Tetragonal TaPd2Zn from first principles

The starting structure is a calculated one from the Alexandria database (agm001138903).

Structure relaxed by r2SCAN in our DFT code. Also run on that structure: the hybrid HSE06 (our DFT code). Relaxed separately: PBEsol (our DFT code) and the machine-learned potential PET-OMat-S.

Computing times, on virtual CPUs of a shared AMD EPYC server
Method | k-points | One run
r2SCAN (our DFT code) | 13×13×5 | 34 s on 1 CPU
r2SCAN (VASP) | 13×13×5 | not given
PBEsol (our DFT code) | 13×13×5 | 22 s on 1 CPU
mBEEF (VASP) | 13×13×5 | not given
r2SCAN+SOC (our DFT code) | 13×13×5 | 1.8 min on 1 CPU
HSE06 (our DFT code) | 12×12×5 | 39 s on 4 CPUs
PET-OMat-S | n/a | under 1 s on 1 CPU
PBEsol+DMFT (w2dynamics) | 12×12×6 | not given
One run is the wall time to compute the 4-atom cell from scratch, at fixed geometry with those k-points, plus any analysis of its bands, orbitals and charges, which differs between methods. DMFT's k-points and times are for primitive cells, which can have fewer atoms, and one run covers its bands and all the iterations of its loop.

The Fermi velocity is from interpolated bands, which at times puts it 10 to 20% too low. HSE06 tends to make a metal's bands too wide and its moments too large, so a GGA is often nearer to measurement. The density of states is a broadened average over interpolated bands, and can be 20% or more from the value at the Fermi level itself.

The crystal is tetragonal, P4/mmm (No. 123), with a = 2.831 Å, c = 7.470 Å. Its sites are Zn 1b (0, 0, 1/2); Pd 2h (1/2, 1/2, 0.267); Ta 1a (0, 0, 0).

Property | r2SCAN | HSE06 | PBEsol | PET-OMat-S
Formation energy (eV/atom) | −0.451 | n/a | −0.467 | −0.437
Volume per atom (Å³) | 14.97 | n/a | 14.73 | 15.39
Bulk modulus (GPa) | n/a | n/a | 195 | 169
Density of states at E_F (states/eV per atom) | 0.46 | 0.39 | 0.47 | n/a
Shear modulus (GPa) | n/a | n/a | 81 | 69
Debye temperature from elasticity (K) | n/a | n/a | 340 | 317
Highest phonon at Γ (cm⁻¹) | n/a | n/a | 211 | 201
Mean Fermi velocity (10⁵ m/s) | 5.5 | 6.7 | 5.4 | n/a

It has no band gap in r2SCAN, and the states at the Fermi level are mainly Ta d and Pd d. It has none in HSE06 either. Dynamical mean-field theory (PBEsol+DMFT in w2dynamics; U = 5.1 eV and J = 0.7 eV on Pd d) describes the paramagnet at 600 K. Such results depend on U and J. The paramagnet is a Fermi liquid. It has a mass enhancement of 1.0 and no large unscreened d moment.

At 0 K, PBEsol finds no imaginary vibration at the zone centre.